Relaxed structures: LaYTl2Te3S

In LaYTl2Te3S, every La atom was replaced by Sc or Lu. Each began in the structure of LaYTl2Te3S, and the atoms and the lattice relaxed within its symmetry.

LaYTl2Te3S (Pm), relaxed in WC (SIESTA):
{"group": "Pm", "cell": {"a": 7.576, "b": 4.363, "c": 8.28, "beta": 106.76}, "sites": [["La", "1b", 0.009, 0.5, 0.484], ["S", "1b", 0.2961, 0.5, 0.3251], ["Te", "1a", 0.2487, 0, 0.7222], ["Te", "1a", 0.7434, 0, 0.2603], ["Te", "1b", 0.7335, 0.5, 0.7238], ["Tl", "1a", 0.0032, 0, 0.9931], ["Tl", "1b", 0.478, 0.5, 0.0048], ["Y", "1a", 0.4882, 0, 0.4868]]}

ScYTl2Te3S (Pm), relaxed in PBEsol (our DFT code):
{"group": "Pm", "cell": {"a": 7.204, "b": 4.174, "c": 8.311, "beta": 107.99}, "sites": [["S", "1b", 0.257, 0.5, 0.325], ["Sc", "1b", 0.0099, 0.5, 0.4849], ["Te", "1a", 0.2199, 0, 0.7074], ["Te", "1a", 0.7624, 0, 0.2771], ["Te", "1b", 0.7517, 0.5, 0.7166], ["Tl", "1a", 0.024, 0, 0.0185], ["Tl", "1b", 0.4956, 0.5, 0.9835], ["Y", "1a", 0.4795, 0, 0.487]]}

ScYTl2Te3S (Pm), relaxed in WC (SIESTA):
{"group": "Pm", "cell": {"a": 7.197, "b": 4.176, "c": 8.316, "beta": 107.87}, "sites": [["S", "1b", 0.2585, 0.5, 0.3235], ["Sc", "1b", 0.0096, 0.5, 0.4831], ["Te", "1a", 0.2184, 0, 0.7052], ["Te", "1a", 0.7611, 0, 0.2761], ["Te", "1b", 0.7518, 0.5, 0.7166], ["Tl", "1a", 0.0277, 0, 0.0219], ["Tl", "1b", 0.4914, 0.5, 0.9851], ["Y", "1a", 0.4814, 0, 0.4884]]}

LuYTl2Te3S (Pm), relaxed in PBEsol (our DFT code):
{"group": "Pm", "cell": {"a": 7.297, "b": 4.233, "c": 8.332, "beta": 107.62}, "sites": [["Lu", "1b", 0.0092, 0.5, 0.4861], ["S", "1b", 0.2674, 0.5, 0.3243], ["Te", "1a", 0.2298, 0, 0.7129], ["Te", "1a", 0.7579, 0, 0.2725], ["Te", "1b", 0.7461, 0.5, 0.718], ["Tl", "1a", 0.017, 0, 0.0104], ["Tl", "1b", 0.4915, 0.5, 0.9895], ["Y", "1a", 0.481, 0, 0.4862]]}

LuYTl2Te3S (Pm), relaxed in WC (SIESTA):
{"group": "Pm", "cell": {"a": 7.296, "b": 4.232, "c": 8.321, "beta": 107.56}, "sites": [["Lu", "1b", 0.0084, 0.5, 0.4858], ["S", "1b", 0.2673, 0.5, 0.3214], ["Te", "1a", 0.2296, 0, 0.7116], ["Te", "1a", 0.7576, 0, 0.2718], ["Te", "1b", 0.7456, 0.5, 0.7173], ["Tl", "1a", 0.021, 0, 0.0139], ["Tl", "1b", 0.4885, 0.5, 0.992], ["Y", "1a", 0.482, 0, 0.4862]]}

LuYTl2Te3S (Pm), held on the lattice of LaYTl2Te3S, relaxed in r2SCAN (our DFT code):
{"group": "Pm", "cell": {"a": 7.725, "b": 4.436, "c": 8.486, "beta": 106.31}, "sites": [["Lu", "1b", 0.0185, 0.5, 0.4896], ["S", "1b", 0.2789, 0.5, 0.3406], ["Te", "1a", 0.2283, 0, 0.7104], ["Te", "1a", 0.7718, 0, 0.2895], ["Te", "1b", 0.7378, 0.5, 0.7067], ["Tl", "1a", 0.9854, 0, 0.9834], ["Tl", "1b", 0.5007, 0.5, 0.9937], ["Y", "1a", 0.4786, 0, 0.4862]]}

LuYTl2Te3S (Pm), held on the lattice of LaYTl2Te3S, relaxed in PBEsol (our DFT code):
{"group": "Pm", "cell": {"a": 7.584, "b": 4.355, "c": 8.311, "beta": 106.37}, "sites": [["Lu", "1b", 0.0177, 0.5, 0.4894], ["S", "1b", 0.2772, 0.5, 0.3348], ["Te", "1a", 0.2302, 0, 0.7144], ["Te", "1a", 0.7693, 0, 0.2847], ["Te", "1b", 0.7392, 0.5, 0.7096], ["Tl", "1a", 0.9884, 0, 0.9877], ["Tl", "1b", 0.5001, 0.5, 0.9947], ["Y", "1a", 0.4779, 0, 0.4846]]}

LuYTl2Te3S (Pm), held on the lattice of LaYTl2Te3S, relaxed in WC (SIESTA):
{"group": "Pm", "cell": {"a": 7.576, "b": 4.363, "c": 8.28, "beta": 106.77}, "sites": [["Lu", "1b", 0.0154, 0.5, 0.4883], ["S", "1b", 0.2739, 0.5, 0.3295], ["Te", "1a", 0.2296, 0, 0.7127], ["Te", "1a", 0.7662, 0, 0.2823], ["Te", "1b", 0.7399, 0.5, 0.7095], ["Tl", "1a", 0.9989, 0, 0.9977], ["Tl", "1b", 0.4979, 0.5, 0.9955], ["Y", "1a", 0.4782, 0, 0.4845]]}
